Relaxed structures: Zr4NbGa3

In Zr4NbGa3, a fraction x of the Nb atoms was replaced by Mo. Every composition used one cell of 16 atoms with 2 of these sites, and the atoms and the lattice relaxed.

Zr4NbGa3 (I4/mcm), relaxed in r2SCAN:
{"group": "I4/mcm", "cell": {"a": 10.774, "c": 5.305}, "sites": [["Ga", "4a", 0, 0, 0.25], ["Ga", "8h", 0.1583, 0.3417, 0.5], ["Nb", "4b", 0, 0.5, 0.25], ["Zr", "16k", 0.0809, 0.2198, 0]]}

Zr4NbGa3 (I4/mcm), relaxed in PBEsol:
{"group": "I4/mcm", "cell": {"a": 10.688, "c": 5.235}, "sites": [["Ga", "4a", 0, 0, 0.25], ["Ga", "8h", 0.1587, 0.3413, 0.5], ["Nb", "4b", 0, 0.5, 0.25], ["Zr", "16k", 0.0809, 0.2204, 0]]}

Zr4NbGa3 (I4/mcm), relaxed in r2SCAN+SOC:
{"group": "I4/mcm", "cell": {"a": 10.771, "c": 5.306}, "sites": [["Ga", "4a", 0, 0, 0.25], ["Ga", "8h", 0.1583, 0.3417, 0.5], ["Nb", "4b", 0, 0.5, 0.25], ["Zr", "16k", 0.081, 0.2198, 0]]}

Zr4NbGa3 (I4/mcm), relaxed in HSE06:
{"group": "I4/mcm", "cell": {"a": 10.759, "c": 5.311}, "sites": [["Ga", "4a", 0, 0, 0.25], ["Ga", "8h", 0.1582, 0.3418, 0.5], ["Nb", "4b", 0, 0.5, 0.25], ["Zr", "16k", 0.0808, 0.2197, 0]]}

Zr8NbMoGa6 (I-42m), relaxed in PBEsol:
{"group": "I-42m", "cell": {"a": 10.641, "c": 5.215}, "sites": [["Ga", "4c", 0, 0.5, 0], ["Ga", "8i", 0.1572, 0.1572, 0.256], ["Mo", "2b", 0, 0, 0.5], ["Nb", "2a", 0, 0, 0], ["Zr", "16j", 0.0813, 0.2788, 0.7506]]}

Zr8NbMoGa6 (I-42m), relaxed in r2SCAN+SOC:
{"group": "I-42m", "cell": {"a": 10.721, "c": 5.287}, "sites": [["Ga", "4c", 0, 0.5, 0], ["Ga", "8i", 0.1567, 0.1567, 0.2561], ["Mo", "2b", 0, 0, 0.5], ["Nb", "2a", 0, 0, 0], ["Zr", "16j", 0.0813, 0.2795, 0.7504]]}

Zr8NbMoGa6 (I-42m), relaxed in HSE06:
{"group": "I-42m", "cell": {"a": 10.7, "c": 5.298}, "sites": [["Ga", "4c", 0, 0.5, 0], ["Ga", "8i", 0.1563, 0.1563, 0.2565], ["Mo", "2b", 0, 0, 0.5], ["Nb", "2a", 0, 0, 0], ["Zr", "16j", 0.0813, 0.2796, 0.7505]]}

Zr4MoGa3 (I4/mcm), relaxed in PBEsol:
{"group": "I4/mcm", "cell": {"a": 10.587, "c": 5.203}, "sites": [["Ga", "4a", 0, 0, 0.25], ["Ga", "8h", 0.1557, 0.3443, 0.5], ["Mo", "4b", 0, 0.5, 0.25], ["Zr", "16k", 0.0815, 0.2221, 0]]}

Zr4MoGa3 (I4/mcm), relaxed in r2SCAN+SOC:
{"group": "I4/mcm", "cell": {"a": 10.664, "c": 5.273}, "sites": [["Ga", "4a", 0, 0, 0.25], ["Ga", "8h", 0.1549, 0.3451, 0.5], ["Mo", "4b", 0, 0.5, 0.25], ["Zr", "16k", 0.0816, 0.2215, 0]]}

Zr4MoGa3 (I4/mcm), relaxed in HSE06:
{"group": "I4/mcm", "cell": {"a": 10.643, "c": 5.28}, "sites": [["Ga", "4a", 0, 0, 0.25], ["Ga", "8h", 0.1541, 0.3459, 0.5], ["Mo", "4b", 0, 0.5, 0.25], ["Zr", "16k", 0.0818, 0.2215, 0]]}
